Relaxed structures: Si3Ge2Sn

A uniaxial stress strained Si3Ge2Sn along [0001]. Positive strain is tensile. Indices refer to the conventional cell of the ordered crystal (P3m1). The atoms and the rest of the lattice relaxed, so that the only stress is the imposed one.

Si3Ge2Sn (P3m1), -1% uniaxial strain along [0001], relaxed in PBE (GPAW):
{"group": "P3m1", "cell": {"a": 4.071, "c": 9.924}, "sites": [["Ge", "1b", "1/3", "2/3", 0.7489], ["Ge", "1c", "2/3", "1/3", 0.0667], ["Si", "1a", 0, 0, 0.4338], ["Si", "1b", "1/3", "2/3", 0.5041], ["Si", "1c", "2/3", "1/3", 0.825], ["Sn", "1a", 0, 0, 0.1714]]}

Si3Ge2Sn (P3m1), -0.5% uniaxial strain along [0001], relaxed in PBE (GPAW):
{"group": "P3m1", "cell": {"a": 4.067, "c": 9.974}, "sites": [["Ge", "1b", "1/3", "2/3", 0.7486], ["Ge", "1c", "2/3", "1/3", 0.0664], ["Si", "1a", 0, 0, 0.4336], ["Si", "1b", "1/3", "2/3", 0.5044], ["Si", "1c", "2/3", "1/3", 0.8253], ["Sn", "1a", 0, 0, 0.1717]]}

Si3Ge2Sn (P3m1), +0.5% uniaxial strain along [0001], relaxed in PBE (GPAW):
{"group": "P3m1", "cell": {"a": 4.06, "c": 10.074}, "sites": [["Ge", "1b", "1/3", "2/3", 0.7481], ["Ge", "1c", "2/3", "1/3", 0.0658], ["Si", "1a", 0, 0, 0.4331], ["Si", "1b", "1/3", "2/3", 0.5049], ["Si", "1c", "2/3", "1/3", 0.8259], ["Sn", "1a", 0, 0, 0.1721]]}

Si3Ge2Sn (P3m1), +1% uniaxial strain along [0001], relaxed in PBE (GPAW):
{"group": "P3m1", "cell": {"a": 4.056, "c": 10.124}, "sites": [["Ge", "1b", "1/3", "2/3", 0.7479], ["Ge", "1c", "2/3", "1/3", 0.0656], ["Si", "1a", 0, 0, 0.4329], ["Si", "1b", "1/3", "2/3", 0.5052], ["Si", "1c", "2/3", "1/3", 0.8261], ["Sn", "1a", 0, 0, 0.1724]]}

Si3Ge2Sn (P3m1), +1% uniaxial strain along [0001], other dimensions held, relaxed in PBE (GPAW):
{"group": "P3m1", "cell": {"a": 4.063, "c": 10.124}, "sites": [["Ge", "1b", "1/3", "2/3", 0.748], ["Ge", "1c", "2/3", "1/3", 0.0657], ["Si", "1a", 0, 0, 0.4329], ["Si", "1b", "1/3", "2/3", 0.5052], ["Si", "1c", "2/3", "1/3", 0.8261], ["Sn", "1a", 0, 0, 0.1722]]}
